Relaxed structures: Ta3Al

In Ta3Al, every Ta atom was replaced by Ti or Mo. Each began in the structure of Ta3Al, and the atoms and the lattice relaxed within its symmetry.

Ta3Al (Cmcm), relaxed in LDA (VASP):
{"group": "Cmcm", "cell": {"a": 6.119, "b": 9.441, "c": 4.632}, "sites": [["Al", "4c", 0, 0.3434, 0.25], ["Ta", "4c", 0, 0.1339, 0.75], ["Ta", "8g", 0.2395, 0.393, 0.75]]}

Mo3Al (Cmcm), relaxed in PBEsol (our DFT code):
{"group": "Cmcm", "cell": {"a": 6.171, "b": 8.775, "c": 4.454}, "sites": [["Al", "4c", 0, 0.3677, 0.25], ["Mo", "4c", 0, 0.1349, 0.75], ["Mo", "8g", 0.2454, 0.1149, 0.25]]}

Mo3Al (Cmcm), relaxed in LDA (VASP):
{"group": "Cmcm", "cell": {"a": 6.14, "b": 8.727, "c": 4.435}, "sites": [["Al", "4c", 0, 0.3678, 0.25], ["Mo", "4c", 0, 0.135, 0.75], ["Mo", "8g", 0.2456, 0.115, 0.25]]}

Mo3Al (Cmcm), held on the lattice of Ta3Al, relaxed in r2SCAN (our DFT code):
{"group": "Cmcm", "cell": {"a": 6.216, "b": 9.56, "c": 4.668}, "sites": [["Al", "4c", 0, 0.3464, 0.25], ["Mo", "4c", 0, 0.1495, 0.75], ["Mo", "8g", 0.2264, 0.0854, 0.25]]}

Mo3Al (Cmcm), held on the lattice of Ta3Al, relaxed in PBEsol (our DFT code):
{"group": "Cmcm", "cell": {"a": 6.166, "b": 9.499, "c": 4.655}, "sites": [["Al", "4c", 0, 0.3462, 0.25], ["Mo", "4c", 0, 0.152, 0.75], ["Mo", "8g", 0.2257, 0.0851, 0.25]]}

Mo3Al (Cmcm), held on the lattice of Ta3Al, relaxed in LDA (VASP):
{"group": "Cmcm", "cell": {"a": 6.119, "b": 9.441, "c": 4.631}, "sites": [["Al", "4c", 0, 0.3463, 0.25], ["Mo", "4c", 0, 0.1529, 0.75], ["Mo", "8g", 0.2261, 0.0852, 0.25]]}
